Relaxed structures from a DFT study of Ge (Fd-3m) with Si on 3.12% of the Ge sites (1.4×10²¹ cm⁻³); periodic array of neutral dopants, at the undoped r2SCAN lattice

They can include metastable forms, forms that only their symmetry keeps from distorting, and reference structures, such as a clean host or a free molecule. Many lattices were held, and may come from another functional.

A doped cell (Ge31Si), relaxed in r2SCAN on the undoped crystal's lattice:
{"group": "I-43m", "cell": {"a": 11.353}, "sites": [["Ge", "6b", 0, 0, 0.5], ["Ge", "8c", 0.1231, 0.1231, 0.8769], ["Ge", "24g", 0, 0.2495, 0.2495], ["Ge", "24g", 0.125, 0.3747, 0.6253], ["Si", "2a", 0, 0, 0]]}
